Relaxed structures: GeTe

In GeTe, every Te atom was replaced by S or Se. Each began in the structure of GeTe, and the atoms and the lattice relaxed within its symmetry.

GeSe (Fm-3m), unstable to distortion according to a learned potential, relaxed in SCAN (GPAW):
{"group": "Fm-3m", "cell": {"a": 5.602}, "sites": [["Ge", "4b", 0, 0, 0.5], ["Se", "4a", 0, 0, 0]]}
